Relaxed structures: SrPtAl6

One point defect at a time was put into SrPtAl6: Pt-on-Al antisite (5-fold site); Sr vacancy; H interstitial. The perfect cell has 32 atoms. Its lattice was held, and the atoms relaxed.

A neutral Pt-on-Al antisite (5-fold site) in SrPtAl6 (P4/mmm), 32-atom cell, relaxed in r2SCAN:
{"group": "I4mm", "cell": {"a": 8.661, "c": 17.026}, "sites": [["Al", "2a", 0, 0, 0.1818], ["Al", "2a", 0, 0, 0.6742], ["Al", "2a", 0, 0, 0.8256], ["Al", "4b", 0, 0.5, 0.1741], ["Al", "4b", 0, 0.5, 0.3272], ["Al", "8d", 0, 0.2373, 0.4161], ["Al", "8d", 0, 0.2466, 0.0817], ["Al", "8d", 0, 0.2501, 0.9186], ["Al", "8d", 0, 0.2506, 0.5801], ["Pt", "2a", 0, 0, 0.3296], ["Pt", "8c", 0.2499, 0.2499, 0.9996], ["Sr", "8c", 0.2485, 0.2485, 0.2505]]}

A neutral Pt-on-Al antisite (5-fold site) in SrPtAl6 (P4/mmm), 32-atom cell, relaxed in PBEsol:
{"group": "I4mm", "cell": {"a": 8.609, "c": 17.009}, "sites": [["Al", "2a", 0, 0, 0.183], ["Al", "2a", 0, 0, 0.6747], ["Al", "2a", 0, 0, 0.825], ["Al", "4b", 0, 0.5, 0.1748], ["Al", "4b", 0, 0.5, 0.3264], ["Al", "8d", 0, 0.2381, 0.4155], ["Al", "8d", 0, 0.2464, 0.0822], ["Al", "8d", 0, 0.2505, 0.9183], ["Al", "8d", 0, 0.2507, 0.5804], ["Pt", "2a", 0, 0, 0.3295], ["Pt", "8c", 0.2498, 0.2498, 0.9996], ["Sr", "8c", 0.2486, 0.2486, 0.2504]]}

A neutral Sr vacancy in SrPtAl6 (P4/mmm), 32-atom cell, relaxed in r2SCAN:
{"group": "I4/mmm", "cell": {"a": 8.661, "c": 17.026}, "sites": [["Al", "16m", 0.2406, 0.2406, 0.0752], ["Al", "16n", 0, 0.2462, 0.1727], ["Al", "16n", 0, 0.2533, 0.3354], ["Pt", "4d", 0, 0.5, 0.25], ["Pt", "4e", 0, 0, 0.2573], ["Sr", "2b", 0, 0, 0.5], ["Sr", "4c", 0, 0.5, 0]]}

A neutral Sr vacancy in SrPtAl6 (P4/mmm), 32-atom cell, relaxed in PBEsol:
{"group": "I4/mmm", "cell": {"a": 8.609, "c": 17.009}, "sites": [["Al", "16m", 0.2393, 0.2393, 0.0746], ["Al", "16n", 0, 0.246, 0.1732], ["Al", "16n", 0, 0.2539, 0.3366], ["Pt", "4d", 0, 0.5, 0.25], ["Pt", "4e", 0, 0, 0.2584], ["Sr", "2b", 0, 0, 0.5], ["Sr", "4c", 0, 0.5, 0]]}

A neutral H interstitial in SrPtAl6 (P4/mmm), 32-atom cell, relaxed in r2SCAN:
33
Lattice="0 8.6606 0 -8.6606 0 0 4.3303 4.3303 8.5132" pbc="T T T"
Sr -4.305 0.045 0.074
Sr -4.316 4.345 0.098
Sr -8.616 4.356 0.074
Sr 0.023 8.684 0.065
Al -6.473 2.187 1.349
Al -2.131 2.199 1.351
Al -6.462 6.53 1.351
Al -2.126 6.535 1.373
Al -4.305 2.206 2.909
Al 0.029 2.2 2.926
Al -6.455 4.355 2.909
Al -2.123 4.361 2.922
Al -4.299 6.538 2.922
Al 0.045 6.531 2.933
Al -6.46 8.689 2.926
Al -2.13 8.705 2.933
Pt -4.291 4.369 4.296
Pt 0.04 4.37 4.313
Pt -4.291 8.701 4.313
Pt 0.037 8.697 4.312
Al -2.127 4.365 5.7
Al 2.178 4.479 5.658
Al -4.296 6.533 5.7
Al 0.016 6.546 5.708
Al -2.115 8.677 5.708
Al 2.209 8.683 5.684
Al -4.181 10.839 5.658
Al 0.023 10.87 5.684
H 3.224 11.884 6.66
Al -2.14 6.521 7.283
Al 2.195 6.554 7.291
Al 2.114 10.775 7.321
Al -2.106 10.856 7.291

A neutral H interstitial in SrPtAl6 (P4/mmm), 32-atom cell, relaxed in PBEsol:
33
Lattice="0 8.6092 0 -8.6092 0 0 4.3046 4.3046 8.5045" pbc="T T T"
Sr -4.278 0.044 0.073
Sr -8.566 4.331 0.073
Sr -4.29 4.319 0.097
Sr 0.026 8.635 0.078
Al -6.433 2.176 1.334
Al -2.118 2.185 1.336
Al -6.424 6.491 1.336
Al -2.115 6.495 1.359
Al -4.28 2.189 2.897
Al 0.03 2.188 2.912
Al -6.42 4.329 2.897
Al -2.117 4.334 2.91
Al -4.275 6.492 2.91
Al 0.044 6.495 2.921
Al -6.421 8.639 2.912
Al -2.115 8.653 2.921
Pt -4.272 4.337 4.293
Pt 0.033 4.346 4.302
Pt -4.263 8.642 4.302
Pt 0.039 8.648 4.308
Al -2.119 4.339 5.7
Al 2.16 4.441 5.661
Al -4.27 6.49 5.7
Al 0.015 6.505 5.708
Al -2.104 8.624 5.708
Al 2.2 8.635 5.681
Al -4.168 10.769 5.661
Al 0.026 10.809 5.681
H 3.237 11.846 6.708
Al -2.129 6.481 7.285
Al 2.182 6.517 7.292
Al 2.102 10.711 7.321
Al -2.092 10.791 7.292
